LaCuAu2 (Cmcm)

LaCuAu2 was built from LaAu3 (P63/mmc) by replacing 33.3% of the Au by Cu in an ordered pattern.

Structure relaxed by r2SCAN in a DFT program. Relaxed separately: PBEsol and the machine-learned potential PET-OMat-S.

Computing times, on virtual CPUs of a shared AMD EPYC server
Method | k-points | One run
r2SCAN | 7×7×9 | 87 s on 1 CPU
PBEsol | 7×7×9 | 53 s on 1 CPU
PET-OMat-S | n/a | under 1 s on 1 CPU
One run is the wall time to compute the 8-atom cell from scratch, at fixed geometry with those k-points, plus any analysis of its bands, orbitals and charges, which differs between methods.

The density of states is a broadened average over interpolated bands, and can be 20% or more from the value at the Fermi level itself.

The crystal is orthorhombic (Cmcm). Its primitive cell in POSCAR format:
LaCuAu2
1.0
6.5884 0.0937 0
-3.2131 5.7526 0
0 0 4.5175
La Au Cu
2 4 2
Direct
0.3323 0.6677 0.25
0.6677 0.3323 0.75
0.8675 0.7063 0.25
0.1325 0.2937 0.75
0.2937 0.1325 0.25
0.7063 0.8675 0.75
0.1247 0.8753 0.75
0.8753 0.1247 0.25

At 0 K, PBEsol finds no imaginary vibration at the zone centre. Its r2SCAN energy of mixing from LaAu3 and LaCu3 in the P63/mmc structure is −30 meV/atom.

Property | Method and value
Formation energy (eV/atom) | r2SCAN gives −0.553, PBEsol gives −0.474, PET-OMat-S gives −0.546
Volume per atom (Å³) | r2SCAN gives 21.57, PBEsol gives 20.69, PET-OMat-S gives 21.80
Bulk modulus (GPa) | r2SCAN gives 84, PBEsol gives 90, PET-OMat-S gives 79
Density of states within 0.4 eV of E_F (states/eV per atom) | r2SCAN gives 0.44, PBEsol gives 0.46
Shear modulus (GPa) | r2SCAN gives 25, PBEsol gives 24, PET-OMat-S gives 23
Debye temperature from elasticity (K) | r2SCAN gives 179, PBEsol gives 172, PET-OMat-S gives 173

It has no band gap in r2SCAN.